Relaxed structures: Pt2Zn4AlSi

The outermost plane of Pt on both faces of a (11-20) film of Pt2Zn4AlSi was replaced by Ni, Rh or Pd. The film has 40 atoms in its cell. They relaxed, at the in-plane lattice that an earlier step gave it.

A (11-20) film of Pt2Zn4AlSi, about 10 Å thick (on the ordered crystal's own axes), relaxed in PBEsol:
40
Lattice="7.9715 0 0 0 7.2345 0 0 0 21.3541" pbc="T T F"
Zn 2.615 3.594 6.427
Zn 5.357 3.594 6.427
Al 0 5.99 6.357
Zn 1.387 1.28 6.464
Zn 6.584 1.28 6.464
Pt 0 3.558 6.545
Si 3.986 6.046 6.512
Pt 3.986 1.214 6.717
Zn 1.365 4.809 8.514
Zn 6.606 4.809 8.514
Al 0 2.381 8.606
Pt 0 7.179 8.567
Zn 2.558 7.203 8.579
Zn 5.413 7.203 8.579
Si 3.986 2.479 8.652
Pt 3.986 4.871 8.677
Zn 1.361 1.167 10.677
Pt 3.986 1.237 10.677
Zn 6.61 1.167 10.677
Pt 0 3.604 10.677
Zn 2.547 3.655 10.677
Zn 5.424 3.655 10.677
Al 0 6.012 10.677
Si 3.986 6.093 10.677
Al 0 2.381 12.748
Si 3.986 2.479 12.703
Pt 3.986 4.871 12.678
Zn 1.365 4.809 12.84
Zn 6.606 4.809 12.84
Pt 0 7.179 12.787
Zn 2.558 7.203 12.775
Zn 5.413 7.203 12.775
Pt 3.986 1.214 14.638
Pt 0 3.558 14.81
Si 3.986 6.046 14.842
Zn 1.387 1.28 14.89
Zn 6.584 1.28 14.89
Zn 2.615 3.594 14.927
Zn 5.357 3.594 14.927
Al 0 5.99 14.997

A (11-20) film of Pt2Zn4AlSi, about 10 Å thick (on the ordered crystal's own axes), relaxed in r2SCAN:
40
Lattice="7.9715 0 0 0 7.2345 0 0 0 21.3541" pbc="T T F"
Zn 1.379 1.278 6.416
Zn 6.592 1.278 6.416
Zn 2.616 3.596 6.382
Zn 5.355 3.596 6.382
Al 0 5.996 6.353
Pt 0 3.564 6.531
Si 3.986 6.049 6.504
Pt 3.986 1.218 6.702
Zn 1.364 4.807 8.503
Zn 6.608 4.807 8.503
Al 0 2.384 8.594
Si 3.986 2.473 8.644
Pt 0 7.182 8.569
Zn 2.557 7.203 8.563
Zn 5.415 7.203 8.563
Pt 3.986 4.866 8.671
Zn 1.355 1.165 10.677
Pt 3.986 1.236 10.677
Zn 6.616 1.165 10.677
Pt 0 3.601 10.677
Zn 2.548 3.651 10.677
Zn 5.424 3.651 10.677
Al 0 6.009 10.677
Si 3.986 6.087 10.677
Si 3.986 2.473 12.71
Pt 3.986 4.866 12.683
Al 0 2.384 12.761
Pt 0 7.182 12.785
Zn 2.557 7.203 12.791
Zn 5.415 7.203 12.791
Zn 1.364 4.807 12.851
Zn 6.608 4.807 12.851
Pt 3.986 1.218 14.652
Pt 0 3.564 14.823
Si 3.986 6.049 14.85
Zn 1.379 1.278 14.938
Zn 6.592 1.278 14.938
Zn 2.616 3.596 14.972
Zn 5.355 3.596 14.972
Al 0 5.996 15.001

A (11-20) film of Pt2Zn4AlSi, about 10 Å thick (on the ordered crystal's own axes), with Ni for the outermost Pt, relaxed in PBEsol:
40
Lattice="7.9715 0 0 0 7.2345 0 0 0 21.64" pbc="T T F"
Al 0 5.848 6.537
Zn 1.428 1.25 6.721
Zn 6.543 1.25 6.721
Si 3.986 6.294 6.719
Ni 0 3.514 6.781
Zn 2.504 3.507 6.788
Zn 5.468 3.507 6.788
Ni 3.986 1.296 6.953
Zn 2.586 0.013 8.736
Zn 5.386 0.013 8.736
Al 0 2.403 8.736
Zn 1.336 4.812 8.684
Zn 6.635 4.812 8.684
Pt 3.986 4.868 8.737
Pt 0 7.187 8.684
Si 3.986 2.445 8.797
Zn 1.351 1.191 10.82
Pt 3.986 1.207 10.82
Zn 6.62 1.191 10.82
Pt 0 3.62 10.82
Zn 2.565 3.654 10.82
Zn 5.407 3.654 10.82
Al 0 6.044 10.82
Si 3.986 6.031 10.82
Si 3.986 2.445 12.843
Zn 2.586 0.013 12.904
Zn 5.386 0.013 12.904
Al 0 2.403 12.904
Pt 3.986 4.868 12.903
Zn 1.336 4.812 12.956
Zn 6.635 4.812 12.956
Pt 0 7.187 12.956
Ni 3.986 1.296 14.687
Zn 1.428 1.25 14.919
Zn 6.543 1.25 14.919
Ni 0 3.514 14.859
Zn 2.504 3.507 14.852
Zn 5.468 3.507 14.852
Si 3.986 6.294 14.921
Al 0 5.848 15.103

A (11-20) film of Pt2Zn4AlSi, about 10 Å thick (on the ordered crystal's own axes), with Ni for the outermost Pt, relaxed in r2SCAN:
40
Lattice="7.9715 0 0 0 7.2345 0 0 0 21.64" pbc="T T F"
Al 0 5.85 6.528
Zn 1.407 1.233 6.674
Zn 6.564 1.233 6.674
Si 3.986 6.324 6.719
Ni 0 3.514 6.767
Zn 2.497 3.485 6.768
Zn 5.475 3.485 6.768
Ni 3.986 1.318 6.943
Zn 2.584 0.027 8.72
Zn 5.387 0.027 8.72
Al 0 2.399 8.725
Zn 1.331 4.806 8.663
Zn 6.64 4.806 8.663
Pt 3.986 4.877 8.726
Pt 0 7.183 8.69
Si 3.986 2.452 8.794
Zn 1.344 1.186 10.82
Pt 3.986 1.218 10.82
Zn 6.627 1.186 10.82
Pt 0 3.61 10.82
Zn 2.563 3.664 10.82
Zn 5.409 3.664 10.82
Al 0 6.031 10.82
Si 3.986 6.036 10.82
Si 3.986 2.452 12.846
Zn 2.584 0.027 12.92
Zn 5.387 0.027 12.92
Al 0 2.399 12.915
Pt 3.986 4.877 12.914
Pt 0 7.183 12.95
Zn 1.331 4.806 12.977
Zn 6.64 4.806 12.977
Ni 3.986 1.318 14.697
Ni 0 3.514 14.873
Zn 2.497 3.485 14.872
Zn 5.475 3.485 14.872
Si 3.986 6.324 14.921
Zn 1.407 1.233 14.966
Zn 6.564 1.233 14.966
Al 0 5.85 15.112

A (11-20) film of Pt2Zn4AlSi, about 10 Å thick (on the ordered crystal's own axes), with Rh for the outermost Pt, relaxed in PBEsol:
40
Lattice="7.9715 0 0 0 7.2345 0 0 0 21.64" pbc="T T F"
Al 0 5.958 6.559
Zn 1.41 1.294 6.671
Zn 6.562 1.294 6.671
Rh 0 3.552 6.678
Zn 2.598 3.594 6.659
Zn 5.373 3.594 6.659
Si 3.986 6.085 6.71
Rh 3.986 1.217 6.859
Al 0 2.432 8.722
Zn 1.353 4.809 8.651
Zn 6.618 4.809 8.651
Pt 0 7.219 8.732
Zn 2.576 7.206 8.707
Zn 5.396 7.206 8.707
Si 3.986 2.413 8.762
Pt 3.986 4.823 8.846
Zn 1.365 1.182 10.82
Pt 3.986 1.228 10.82
Zn 6.606 1.182 10.82
Pt 0 3.615 10.82
Zn 2.548 3.626 10.82
Zn 5.423 3.626 10.82
Al 0 6.021 10.82
Si 3.986 6.085 10.82
Pt 3.986 4.823 12.794
Al 0 2.432 12.918
Si 3.986 2.413 12.878
Pt 0 7.219 12.908
Zn 2.576 7.206 12.933
Zn 5.396 7.206 12.933
Zn 1.353 4.809 12.989
Zn 6.618 4.809 12.989
Rh 3.986 1.217 14.781
Si 3.986 6.085 14.93
Zn 1.41 1.294 14.969
Zn 6.562 1.294 14.969
Rh 0 3.552 14.962
Zn 2.598 3.594 14.981
Zn 5.373 3.594 14.981
Al 0 5.958 15.081

A (11-20) film of Pt2Zn4AlSi, about 10 Å thick (on the ordered crystal's own axes), with Rh for the outermost Pt, relaxed in r2SCAN:
40
Lattice="7.9715 0 0 0 7.2345 0 0 0 21.64" pbc="T T F"
Zn 1.399 1.287 6.633
Zn 6.573 1.287 6.633
Zn 2.598 3.597 6.632
Zn 5.373 3.597 6.632
Al 0 5.966 6.551
Rh 0 3.558 6.654
Si 3.986 6.086 6.697
Rh 3.986 1.223 6.839
Zn 1.347 4.812 8.64
Zn 6.624 4.812 8.64
Al 0 2.44 8.706
Pt 0 7.223 8.732
Zn 2.576 7.206 8.689
Zn 5.396 7.206 8.689
Si 3.986 2.4 8.755
Pt 3.986 4.816 8.839
Zn 1.359 1.184 10.82
Pt 3.986 1.218 10.82
Zn 6.612 1.184 10.82
Pt 0 3.614 10.82
Zn 2.548 3.624 10.82
Zn 5.424 3.624 10.82
Al 0 6.022 10.82
Si 3.986 6.072 10.82
Pt 3.986 4.816 12.801
Al 0 2.44 12.934
Si 3.986 2.4 12.885
Pt 0 7.223 12.908
Zn 1.347 4.812 13
Zn 6.624 4.812 13
Zn 2.576 7.206 12.951
Zn 5.396 7.206 12.951
Rh 3.986 1.223 14.801
Si 3.986 6.086 14.943
Zn 1.399 1.287 15.007
Zn 6.573 1.287 15.007
Rh 0 3.558 14.986
Zn 2.598 3.597 15.008
Zn 5.373 3.597 15.008
Al 0 5.966 15.089

A (11-20) film of Pt2Zn4AlSi, about 10 Å thick (on the ordered crystal's own axes), with Pd for the outermost Pt, relaxed in PBEsol:
40
Lattice="7.9715 0 0 0 7.2345 0 0 0 21.64" pbc="T T F"
Al 0 6.031 6.51
Zn 1.385 1.292 6.64
Zn 6.586 1.292 6.64
Pd 0 3.586 6.649
Zn 2.616 3.6 6.62
Zn 5.355 3.6 6.62
Si 3.986 6.002 6.658
Pd 3.986 1.194 6.814
Al 0 2.417 8.724
Zn 1.356 4.817 8.651
Zn 6.615 4.817 8.651
Pt 0 7.207 8.733
Zn 2.57 7.198 8.696
Zn 5.402 7.198 8.696
Si 3.986 2.44 8.779
Pt 3.986 4.844 8.835
Zn 1.361 1.171 10.82
Pt 3.986 1.212 10.82
Zn 6.611 1.171 10.82
Pt 0 3.603 10.82
Zn 2.552 3.631 10.82
Zn 5.42 3.631 10.82
Al 0 6.009 10.82
Si 3.986 6.075 10.82
Pt 3.986 4.844 12.805
Al 0 2.417 12.916
Si 3.986 2.44 12.861
Pt 0 7.207 12.907
Zn 2.57 7.198 12.944
Zn 5.402 7.198 12.944
Zn 1.356 4.817 12.989
Zn 6.615 4.817 12.989
Pd 3.986 1.194 14.826
Zn 1.385 1.292 15
Zn 6.586 1.292 15
Pd 0 3.586 14.991
Zn 2.616 3.6 15.02
Zn 5.355 3.6 15.02
Si 3.986 6.002 14.982
Al 0 6.031 15.13

A (11-20) film of Pt2Zn4AlSi, about 10 Å thick (on the ordered crystal's own axes), with Pd for the outermost Pt, relaxed in r2SCAN:
40
Lattice="7.9715 0 0 0 7.2345 0 0 0 21.64" pbc="T T F"
Al 0 6.046 6.503
Zn 1.372 1.291 6.588
Zn 6.599 1.291 6.588
Pd 0 3.597 6.63
Zn 2.619 3.602 6.576
Zn 5.352 3.602 6.576
Si 3.986 5.996 6.649
Pd 3.986 1.201 6.797
Zn 1.352 4.816 8.634
Zn 6.62 4.816 8.634
Al 0 2.417 8.711
Pt 0 7.208 8.737
Zn 2.568 7.2 8.672
Zn 5.403 7.2 8.672
Si 3.986 2.435 8.777
Pt 3.986 4.84 8.83
Zn 1.355 1.165 10.82
Pt 3.986 1.205 10.82
Zn 6.617 1.165 10.82
Pt 0 3.596 10.82
Zn 2.552 3.628 10.82
Zn 5.42 3.628 10.82
Al 0 6.002 10.82
Si 3.986 6.065 10.82
Pt 3.986 4.84 12.81
Al 0 2.417 12.929
Si 3.986 2.435 12.863
Pt 0 7.208 12.903
Zn 1.352 4.816 13.006
Zn 6.62 4.816 13.006
Zn 2.568 7.2 12.968
Zn 5.403 7.2 12.968
Pd 3.986 1.201 14.843
Pd 0 3.597 15.01
Si 3.986 5.996 14.991
Zn 1.372 1.291 15.052
Zn 6.599 1.291 15.052
Zn 2.619 3.602 15.064
Zn 5.352 3.602 15.064
Al 0 6.046 15.137
